Relaxed structures: BaAlSi

In BaAlSi, one Ba atom in 8 was replaced by Ca, Sr or La. All runs used one cell of 24 atoms, in which the atoms and the lattice relaxed.

BaAlSi (P-6m2), relaxed in r2SCAN (VASP):
{"group": "P-6m2", "cell": {"a": 4.302, "c": 5.213}, "sites": [["Al", "1d", "1/3", "2/3", 0.5], ["Ba", "1e", "2/3", "1/3", 0], ["Si", "1b", 0, 0, 0.5]]}

BaAlSi (P-6m2), relaxed in LDA (VASP):
{"group": "P-6m2", "cell": {"a": 4.258, "c": 5.023}, "sites": [["Al", "1d", "1/3", "2/3", 0.5], ["Ba", "1e", "2/3", "1/3", 0], ["Si", "1b", 0, 0, 0.5]]}

Ca substituting for Ba in BaAlSi (P-6m2), 1 in 8, relaxed in r2SCAN (VASP):
{"group": "P-6m2", "cell": {"a": 8.579, "c": 10.25}, "sites": [["Al", "2h", "1/3", "2/3", 0.2591], ["Al", "6n", 0.331, 0.1655, 0.2374], ["Ba", "1b", 0, 0, 0.5], ["Ba", "3j", 0.0049, 0.5024, 0], ["Ba", "3k", 0.502, 0.004, 0.5], ["Ca", "1a", 0, 0, 0], ["Si", "2i", "2/3", "1/3", 0.2486], ["Si", "6n", 0.1663, 0.3326, 0.2492]]}

Ca substituting for Ba in BaAlSi (P-6m2), 1 in 8, relaxed in PBEsol (Quantum ESPRESSO):
{"group": "P-6m2", "cell": {"a": 8.542, "c": 9.978}, "sites": [["Al", "2h", "1/3", "2/3", 0.2584], ["Al", "6n", 0.3311, 0.1656, 0.237], ["Ba", "1b", 0, 0, 0.5], ["Ba", "3j", 0.0054, 0.5027, 0], ["Ba", "3k", 0.5023, 0.0047, 0.5], ["Ca", "1a", 0, 0, 0], ["Si", "2i", "2/3", "1/3", 0.247], ["Si", "6n", 0.1663, 0.3326, 0.2498]]}

Sr substituting for Ba in BaAlSi (P-6m2), 1 in 8, relaxed in r2SCAN (VASP):
{"group": "P-6m2", "cell": {"a": 8.593, "c": 10.324}, "sites": [["Al", "2h", "1/3", "2/3", 0.2558], ["Al", "6n", 0.3324, 0.1662, 0.2444], ["Ba", "1b", 0, 0, 0.5], ["Ba", "3j", 0.0022, 0.5011, 0], ["Ba", "3k", 0.5009, 0.0019, 0.5], ["Si", "2i", "2/3", "1/3", 0.2491], ["Si", "6n", 0.1664, 0.3328, 0.2479], ["Sr", "1a", 0, 0, 0]]}

Sr substituting for Ba in BaAlSi (P-6m2), 1 in 8, relaxed in PBEsol (Quantum ESPRESSO):
{"group": "P-6m2", "cell": {"a": 8.556, "c": 10.05}, "sites": [["Al", "2h", "1/3", "2/3", 0.2538], ["Al", "6n", 0.3325, 0.1662, 0.2453], ["Ba", "1b", 0, 0, 0.5], ["Ba", "3j", 0.0018, 0.5009, 0], ["Ba", "3k", 0.5008, 0.0017, 0.5], ["Si", "2i", "2/3", "1/3", 0.2483], ["Si", "6n", 0.1664, 0.3328, 0.248], ["Sr", "1a", 0, 0, 0]]}

La substituting for Ba in BaAlSi (P-6m2), 1 in 8, relaxed in r2SCAN (VASP):
{"group": "P-6m2", "cell": {"a": 8.59, "c": 10.2}, "sites": [["Al", "2h", "1/3", "2/3", 0.2581], ["Al", "6n", 0.3309, 0.1655, 0.2342], ["Ba", "1b", 0, 0, 0.5], ["Ba", "3j", 0.0026, 0.5013, 0], ["Ba", "3k", 0.5028, 0.0056, 0.5], ["La", "1a", 0, 0, 0], ["Si", "2i", "2/3", "1/3", 0.2499], ["Si", "6n", 0.1655, 0.3309, 0.2488]]}

La substituting for Ba in BaAlSi (P-6m2), 1 in 8, relaxed in PBEsol (Quantum ESPRESSO):
{"group": "P-6m2", "cell": {"a": 8.556, "c": 9.904}, "sites": [["Al", "2h", "1/3", "2/3", 0.2613], ["Al", "6n", 0.3312, 0.1656, 0.2331], ["Ba", "1b", 0, 0, 0.5], ["Ba", "3j", 0.0052, 0.5026, 0], ["Ba", "3k", 0.5035, 0.007, 0.5], ["La", "1a", 0, 0, 0], ["Si", "2i", "2/3", "1/3", 0.2485], ["Si", "6n", 0.1653, 0.3306, 0.2474]]}

La substituting for Ba in BaAlSi (P-6m2), 1 in 8, relaxed in LDA (VASP):
{"group": "P-6m2", "cell": {"a": 8.506, "c": 9.783}, "sites": [["Al", "2h", "1/3", "2/3", 0.2663], ["Al", "6n", 0.331, 0.1655, 0.2296], ["Ba", "1b", 0, 0, 0.5], ["Ba", "3j", 0.0083, 0.5041, 0], ["Ba", "3k", 0.5049, 0.0099, 0.5], ["La", "1a", 0, 0, 0], ["Si", "2i", "2/3", "1/3", 0.2465], ["Si", "6n", 0.1653, 0.3306, 0.2498]]}
